Relaxed structures: GaSF

In GaSF, a fraction x of the Ga atoms was replaced by Al. Every composition used one cell of 12 atoms with 4 of these sites, and the atoms and the lattice relaxed.

GaSF (P3m1), relaxed in HSE06+D3 (VASP):
{"group": "P3m1", "cell": {"a": 3.643, "c": 5.093}, "sites": [["F", "1a", 0, 0, 0.342], ["Ga", "1a", 0, 0, 0.9965], ["S", "1c", "2/3", "1/3", 0.8176]]}

GaSF (P3m1), relaxed in rVV10 (our DFT code):
{"group": "P3m1", "cell": {"a": 3.692, "c": 4.996}, "sites": [["F", "1a", 0, 0, 0.646], ["Ga", "1a", 0, 0, 0.0054], ["S", "1b", "1/3", "2/3", 0.1925]]}

AlGa3S4F4 (P3m1), relaxed in r2SCAN+D3(BJ) (our DFT code):
{"group": "P3m1", "cell": {"a": 7.257, "c": 5.021}, "sites": [["Al", "1a", 0, 0, 0.0089], ["F", "1a", 0, 0, 0.3369], ["F", "3d", 0.0009, 0.5004, 0.344], ["Ga", "3d", 0.0002, 0.5001, 0.9938], ["S", "1b", "1/3", "2/3", 0.8105], ["S", "3d", 0.3291, 0.1645, 0.8181]]}

AlGaS2F2 (Pm), relaxed in HSE06+D3 (VASP):
{"group": "Pm", "cell": {"a": 5.114, "b": 3.626, "c": 6.271, "beta": 90.03}, "sites": [["Al", "1a", 0.9927, 0, 0.0002], ["F", "1a", 0.6699, 0, 0.0004], ["F", "1b", 0.6623, 0.5, 0.499], ["Ga", "1b", 0.0068, 0.5, 0.4998], ["S", "1a", 0.1815, 0, 0.3291], ["S", "1b", 0.1746, 0.5, 0.8382]]}

AlGaS2F2 (Pm), relaxed in rVV10 (our DFT code):
{"group": "Pm", "cell": {"a": 5.009, "b": 3.671, "c": 6.348, "beta": 90.04}, "sites": [["Al", "1a", 0.9943, 0, 0.0002], ["F", "1a", 0.6609, 0, 0.0004], ["F", "1b", 0.6503, 0.5, 0.4992], ["Ga", "1b", 0.0093, 0.5, 0.4997], ["S", "1a", 0.1909, 0, 0.328], ["S", "1b", 0.1821, 0.5, 0.8392]]}

AlGaS2F2 (Pm), relaxed in r2SCAN+D3(BJ) (our DFT code):
{"group": "Pm", "cell": {"a": 5.025, "b": 3.624, "c": 6.27, "beta": 90.04}, "sites": [["Al", "1a", 0.9932, 0, 0], ["F", "1a", 0.6652, 0, 0.0005], ["F", "1b", 0.658, 0.5, 0.4993], ["Ga", "1b", 0.0082, 0.5, 0.4998], ["S", "1a", 0.1851, 0, 0.3292], ["S", "1b", 0.1781, 0.5, 0.8378]]}

Al3GaS4F4 (P3m1), relaxed in rVV10 (our DFT code):
{"group": "P3m1", "cell": {"a": 7.314, "c": 5.011}, "sites": [["Al", "3d", 0.1667, 0.3334, 0.9963], ["F", "1c", "2/3", "1/3", 0.6521], ["F", "3d", 0.1668, 0.3337, 0.6628], ["Ga", "1c", "2/3", "1/3", 0.0113], ["S", "1a", 0, 0, 0.1776], ["S", "3d", 0.0057, 0.5028, 0.1858]]}

Al3GaS4F4 (P3m1), relaxed in r2SCAN+D3(BJ) (our DFT code):
{"group": "P3m1", "cell": {"a": 7.232, "c": 5.028}, "sites": [["Al", "3d", 0.1667, 0.3333, 0.0047], ["F", "1c", "2/3", "1/3", 0.3401], ["F", "3d", 0.1669, 0.3337, 0.3327], ["Ga", "1c", "2/3", "1/3", 0.9897], ["S", "1a", 0, 0, 0.8254], ["S", "3d", 0.0043, 0.5022, 0.8189]]}

AlSF (P3m1), relaxed in HSE06+D3 (VASP):
{"group": "P3m1", "cell": {"a": 3.606, "c": 5.133}, "sites": [["Al", "1a", 0, 0, 0.0039], ["F", "1a", 0, 0, 0.3259], ["S", "1c", "2/3", "1/3", 0.8263]]}

AlSF (P3m1), relaxed in rVV10 (our DFT code):
{"group": "P3m1", "cell": {"a": 3.647, "c": 5.011}, "sites": [["Al", "1a", 0, 0, 0.0017], ["F", "1a", 0, 0, 0.3355], ["S", "1c", "2/3", "1/3", 0.8189]]}

AlSF (P3m1), relaxed in r2SCAN+D3(BJ) (our DFT code):
{"group": "P3m1", "cell": {"a": 3.611, "c": 5.028}, "sites": [["Al", "1a", 0, 0, 0.9974], ["F", "1a", 0, 0, 0.6691], ["S", "1b", "1/3", "2/3", 0.1774]]}
